Relaxed structures: MgV2ZrO6

One point defect at a time was put into MgV2ZrO6: O vacancy (site 2 of 2); F interstitial. The perfect cell has 40 atoms. Its lattice was held, and the atoms relaxed.

MgV2ZrO6 (R3), spin-polarized, relaxed in r2SCAN+rVV10:
{"group": "R3", "cell": {"a": 5.161, "c": 13.856}, "sites": [["Mg", "3a", 0, 0, 0.0005], ["O", "9b", 0.0423, 0.6855, 0.2761], ["O", "9b", 0.0446, 0.3556, 0.7768], ["V", "3a", 0, 0, 0.2102], ["V", "3a", 0, 0, 0.7064], ["Zr", "3a", 0, 0, 0.4972]]}

A neutral O vacancy (site 2 of 2) in MgV2ZrO6 (R3), 40-atom cell, spin-polarized, relaxed in r2SCAN:
39
Lattice="-5.1719 2.986 -4.6357 5.1719 2.986 -4.6357 0 -5.972 -4.6357" pbc="T T T"
Zr 2.585 -1.51 -11.56
Zr 0.023 2.994 -11.55
O -0.666 -1.586 -10.763
O 1.734 0.182 -10.786
O -1.049 1.459 -10.748
V 0.034 0.039 -9.815
O -1.881 -3.105 -8.48
O -4.325 -1.314 -8.461
O -1.549 -0.091 -8.472
O 3.619 -0.103 -8.484
O 0.707 1.409 -8.496
O -1.776 3.193 -8.49
O 1.033 4.404 -8.484
O 3.282 -3.053 -8.442
V -2.581 -1.507 -7.555
V 2.638 -1.472 -7.531
V 0.03 2.982 -7.533
Zr -0.043 0.039 -6.92
Zr -2.551 4.45 -6.922
O -0.704 -4.578 -6.164
O 1.728 -2.798 -6.213
O -1.003 -1.605 -6.204
O -3.266 -0.107 -6.161
O 1.846 -0.136 -6.222
O -0.897 1.726 -6.181
O 4.286 1.684 -6.163
O -3.642 2.901 -6.175
O 1.562 2.874 -6.124
V 0.023 -2.991 -5.198
V -2.607 1.497 -5.175
V 2.586 1.488 -5.164
Mg 2.586 -1.489 -4.657
Mg -0.041 2.93 -4.684
Mg -2.572 -1.497 -4.646
O 1.016 1.395 -3.854
O 0.706 -1.614 -3.848
O -1.738 0.172 -3.829
V 0 -0.002 -2.919
Mg -0.01 0.008 -0.013

A neutral O vacancy (site 2 of 2) in MgV2ZrO6 (R3), 40-atom cell, spin-polarized, relaxed in PBEsol:
39
Lattice="-5.136 2.9653 -4.5943 5.136 2.9653 -4.5943 0 -5.9306 -4.5943" pbc="T T T"
Zr -2.564 -1.492 -11.451
Zr 0.01 2.947 -11.453
Zr 2.556 -1.488 -11.416
O -0.644 -1.549 -10.694
O 1.677 0.23 -10.718
O -1.04 1.386 -10.691
V 0.04 0.003 -9.689
Mg 0.004 -2.957 -9.182
O -1.884 -3.062 -8.392
O 3.217 -3.042 -8.431
O -4.263 -1.291 -8.418
O -1.52 -0.122 -8.411
O 3.589 -0.117 -8.432
O 0.662 1.414 -8.429
O -1.701 3.164 -8.406
O 1.019 4.348 -8.39
V -2.563 -1.494 -7.458
V 2.568 -1.467 -7.49
V 0.007 2.952 -7.454
Zr -0.039 0.022 -6.835
O 1.682 -2.749 -6.161
O 1.874 -0.09 -6.162
O -0.672 -4.543 -6.121
O -1.006 -1.621 -6.14
O -3.22 -0.079 -6.12
O -0.889 1.729 -6.113
O 4.264 1.67 -6.125
O -3.589 2.847 -6.113
O 1.538 2.816 -6.125
V 0.014 -2.972 -5.116
V -2.569 1.486 -5.087
V 2.568 1.467 -5.112
Mg -2.562 -1.478 -4.592
Mg 2.578 -1.486 -4.62
Mg 5.128 2.959 -4.603
O 0.683 -1.57 -3.83
O -1.705 0.194 -3.801
O 1.019 1.367 -3.816
V 0.002 -0.011 -2.868

A neutral O vacancy (site 2 of 2) in MgV2ZrO6 (R3), 40-atom cell, spin-polarized, relaxed in r2SCAN+rVV10:
39
Lattice="-5.1605 2.9794 -4.6186 5.1605 2.9794 -4.6186 0 -5.9588 -4.6186" pbc="T T T"
Zr 2.578 -1.507 -11.51
Zr 0.021 2.981 -11.501
O -0.659 -1.581 -10.727
O 1.725 0.187 -10.746
O -1.051 1.445 -10.712
V 0.036 0.035 -9.777
O 3.611 -0.102 -8.455
O 0.706 1.41 -8.468
O -1.77 3.182 -8.459
O 1.03 4.394 -8.454
O -1.874 -3.094 -8.447
O 3.274 -3.047 -8.417
O -4.315 -1.313 -8.431
O -1.544 -0.089 -8.447
V -2.573 -1.503 -7.528
V 2.622 -1.468 -7.511
V 0.029 2.976 -7.505
Zr -0.044 0.037 -6.889
Zr -2.547 4.44 -6.893
O 1.718 -2.788 -6.193
O -1.005 -1.604 -6.178
O 1.846 -0.135 -6.197
O -0.896 1.728 -6.157
O -0.699 -4.57 -6.142
O -3.252 -0.105 -6.14
O 4.276 1.679 -6.14
O -3.635 2.892 -6.15
O 1.557 2.862 -6.106
V 0.021 -2.985 -5.177
V -2.598 1.495 -5.156
V 2.579 1.483 -5.146
Mg -0.033 2.937 -4.656
Mg -2.566 -1.491 -4.626
Mg 2.58 -1.487 -4.64
O 0.706 -1.609 -3.833
O -1.733 0.172 -3.815
O 1.014 1.393 -3.843
V 0.001 -0.004 -2.909
Mg -0.011 0.006 -0.01

A neutral F interstitial in MgV2ZrO6 (R3), 40-atom cell, spin-polarized, relaxed in r2SCAN:
{"group": "R3", "cell": {"a": 10.344, "c": 13.907}, "sites": [["F", "3a", 0, 0, 0.8597], ["Mg", "3a", 0, 0, 0.5066], ["Mg", "9b", 0.1677, 0.336, 0.8363], ["O", "9b", 0.0029, 0.8053, 0.9588], ["O", "9b", 0.0067, 0.1828, 0.4453], ["O", "9b", 0.0091, 0.6491, 0.1162], ["O", "9b", 0.0105, 0.8556, 0.6139], ["O", "9b", 0.0121, 0.3593, 0.6103], ["O", "9b", 0.0196, 0.16, 0.1143], ["O", "9b", 0.1578, 0.4723, 0.4363], ["O", "9b", 0.1764, 0.1521, 0.2803], ["V", "3a", 0, 0, 0.2088], ["V", "3a", 0, 0, 0.72], ["V", "9b", 0.0005, 0.4998, 0.2091], ["V", "9b", 0.1655, 0.8291, 0.0468], ["Zr", "3a", 0, 0, 0.0016], ["Zr", "9b", 0.1647, 0.3342, 0.3312]]}

A neutral F interstitial in MgV2ZrO6 (R3), 40-atom cell, spin-polarized, relaxed in PBEsol:
{"group": "R3", "cell": {"a": 10.272, "c": 13.783}, "sites": [["F", "3a", 0, 0, 0.8595], ["Mg", "3a", 0, 0, 0.5057], ["Mg", "9b", 0.1672, 0.8307, 0.8355], ["O", "9b", 0.007, 0.1857, 0.4469], ["O", "9b", 0.0121, 0.8572, 0.6152], ["O", "9b", 0.0133, 0.6526, 0.116], ["O", "9b", 0.0155, 0.3647, 0.6112], ["O", "9b", 0.018, 0.1586, 0.1147], ["O", "9b", 0.1349, 0.6672, 0.625], ["O", "9b", 0.1581, 0.4733, 0.4358], ["O", "9b", 0.1746, 0.1503, 0.2816], ["V", "3a", 0, 0, 0.2097], ["V", "3a", 0, 0, 0.7186], ["V", "9b", 0.0008, 0.4994, 0.2079], ["V", "9b", 0.1623, 0.8278, 0.0457], ["Zr", "3a", 0, 0, 0.0024], ["Zr", "9b", 0.1617, 0.3334, 0.3301]]}

A neutral F interstitial in MgV2ZrO6 (R3), 40-atom cell, spin-polarized, relaxed in r2SCAN+rVV10:
{"group": "R3", "cell": {"a": 10.321, "c": 13.856}, "sites": [["F", "3a", 0, 0, 0.3474], ["Mg", "3a", 0, 0, 0.9942], ["Mg", "9b", 0.1678, 0.3358, 0.324], ["O", "9b", 0.0027, 0.805, 0.4466], ["O", "9b", 0.0069, 0.1829, 0.9333], ["O", "9b", 0.009, 0.6493, 0.604], ["O", "9b", 0.011, 0.8561, 0.1017], ["O", "9b", 0.0126, 0.36, 0.0983], ["O", "9b", 0.0195, 0.1601, 0.6025], ["O", "9b", 0.1576, 0.4723, 0.9239], ["O", "9b", 0.1764, 0.1518, 0.7682], ["V", "3a", 0, 0, 0.2074], ["V", "3a", 0, 0, 0.6969], ["V", "9b", 0.0002, 0.4994, 0.6968], ["V", "9b", 0.1655, 0.8292, 0.5347], ["Zr", "3a", 0, 0, 0.4896], ["Zr", "9b", 0.1647, 0.3342, 0.8184]]}
